Relaxed structures: Ta2O5

The amount of N in Ta2O5 was varied, by putting it in place of one O atom (site 3 of 3) in cells of 28 and 14 atoms. In each cell the atoms and the lattice relaxed.

N substituting for O (site 3 of 3) in Ta2O5 (Pmmn), 5% N, spin-polarized, relaxed in PBEsol (VASP):
{"group": "Amm2", "cell": {"a": 13.092, "b": 7.677, "c": 7.743}, "sites": [["N", "2b", 0.5, 0, 0.751], ["O", "2b", 0.5, 0, 0.2507], ["O", "4c", 0.1815, 0, 0.7496], ["O", "4c", 0.1871, 0, 0.2502], ["O", "4c", 0.3562, 0, 0.0003], ["O", "4c", 0.3564, 0, 0.5016], ["O", "4d", 0, 0.243, 0.2497], ["O", "8f", 0.1489, 0.2497, 0.9993], ["O", "8f", 0.3125, 0.2484, 0.2505], ["Ta", "4c", 0.3521, 0, 0.7517], ["Ta", "4c", 0.3543, 0, 0.2517], ["Ta", "8f", 0.1454, 0.2494, 0.2475]]}

N substituting for O (site 3 of 3) in Ta2O5 (Pmmn), 10% N, spin-polarized, relaxed in PBEsol (VASP):
14
Lattice="-3.8357 0 0 0 0 -3.875 0 -13.1558 0" pbc="T T T"
Ta 0 -11.252 -3.864
O -1.918 -10.748 -3.874
O -1.918 -2.408 -3.874
Ta 0 -1.904 -3.864
O 0 0 -3.874
O 0 -11.199 -1.935
O -1.918 -8.429 -1.942
O -1.918 -4.727 -1.942
O 0 -1.957 -1.935
O 0 -9.064 -0.002
Ta -1.918 -8.516 -0.006
N -1.918 -6.578 -0.004
Ta -1.918 -4.64 -0.006
O 0 -4.092 -0.002
